Relaxed structures: In3AlP4

Films of In3AlP4 with (11-20) faces were cut to different thicknesses. Each has the bulk's composition, and bare surfaces. The in-plane lattice was held at the bulk's, and all atoms relaxed.

The (11-20) surface of In3AlP4 (P3m1), 4.1 Å film, relaxed in PBEsol (VASP):
16
Lattice="13.4005 0 0 0 7.0575 0 0 0 15.0354" pbc="T T F"
P 0.933 3.612 6.22
P 7.754 3.555 6.249
P 4.338 5.869 6.224
P 10.851 5.777 6.477
In 6.643 5.598 7.146
In 3.239 3.833 7.162
Al 9.853 3.811 7.189
In 13.209 5.584 7.251
Al 9.853 0.283 7.846
In 13.209 2.055 7.785
In 3.239 0.305 7.874
In 6.643 2.069 7.89
P 10.851 2.248 8.558
P 7.754 0.027 8.786
P 0.933 0.084 8.816
P 4.338 2.34 8.812

The (11-20) surface of In3AlP4 (P3m1), 6.1 Å film, relaxed in PBEsol (VASP):
24
Lattice="13.4005 0 0 0 7.0575 0 0 0 17.0708" pbc="T T F"
P 0.806 3.347 6.238
P 4.243 6.077 6.232
P 7.718 3.366 6.268
P 10.739 5.978 6.452
In 3.175 3.896 6.802
In 6.616 5.538 6.79
In 13.154 5.522 6.84
Al 9.85 3.895 6.99
P 10.833 2.337 8.535
In 0.06 2.42 8.535
P 4.323 2.4 8.535
In 6.929 2.428 8.535
P 0.917 7.048 8.535
In 3.532 7.007 8.535
P 7.724 7.048 8.535
Al 10.136 6.994 8.535
Al 9.85 3.895 10.081
In 13.154 5.522 10.231
In 3.175 3.896 10.269
In 6.616 5.538 10.281
P 10.739 5.978 10.619
P 0.806 3.347 10.833
P 7.718 3.366 10.803
P 4.243 6.077 10.839

The (11-20) surface of In3AlP4 (P3m1), 8.1 Å film, relaxed in PBEsol (VASP):
32
Lattice="13.4005 0 0 0 7.0575 0 0 0 19.1062" pbc="T T F"
P 0.789 3.406 6.194
P 7.72 3.406 6.243
P 4.249 6.024 6.204
P 10.722 5.939 6.525
In 3.132 3.905 6.892
In 6.593 5.523 6.904
In 13.118 5.506 6.986
Al 9.794 3.899 7.134
In 0.004 2.384 8.391
In 6.848 2.381 8.392
In 3.46 7.041 8.398
P 4.285 2.386 8.539
Al 10.105 7.036 8.518
P 0.888 0.003 8.572
P 10.817 2.33 8.581
P 7.711 7.054 8.57
P 0.888 3.531 10.534
P 7.711 3.526 10.536
P 10.817 5.859 10.525
Al 10.105 3.507 10.588
P 4.285 5.915 10.567
In 3.46 3.512 10.708
In 0.004 5.913 10.715
In 6.848 5.91 10.714
Al 9.794 0.37 11.972
In 13.118 1.977 12.12
In 3.132 0.377 12.214
In 6.593 1.994 12.202
P 10.722 2.411 12.581
P 4.249 2.496 12.903
P 0.789 6.935 12.912
P 7.72 6.934 12.863

The (11-20) surface of In3AlP4 (P3m1), 10.2 Å film, relaxed in PBEsol (VASP):
40
Lattice="13.4005 0 0 0 7.0575 0 0 0 21.1415" pbc="T T F"
P 0.759 3.378 6.208
P 4.229 6.036 6.198
P 7.711 3.379 6.264
P 10.692 5.946 6.566
In 3.106 3.913 6.849
In 6.575 5.505 6.859
In 13.093 5.491 6.942
Al 9.771 3.902 7.16
In 6.846 2.39 8.44
In 13.384 2.392 8.437
In 3.454 7.035 8.416
P 0.884 0.017 8.485
P 7.701 0.005 8.499
P 4.281 2.378 8.473
P 10.803 2.325 8.607
Al 10.089 7.035 8.573
P 0.844 3.515 10.571
In 3.405 3.523 10.571
P 7.714 3.517 10.571
Al 10.108 3.539 10.571
P 4.259 5.919 10.571
In 6.811 5.897 10.571
P 10.805 5.889 10.571
In 13.389 5.917 10.571
P 10.803 2.325 12.534
P 7.701 0.005 12.642
Al 10.089 7.035 12.569
P 0.884 0.017 12.656
P 4.281 2.378 12.668
In 6.846 2.39 12.701
In 13.384 2.392 12.705
In 3.454 7.035 12.726
Al 9.771 3.902 13.982
In 13.093 5.491 14.199
In 3.106 3.913 14.292
In 6.575 5.505 14.282
P 10.692 5.946 14.576
P 0.759 3.378 14.934
P 7.711 3.379 14.878
P 4.229 6.036 14.943
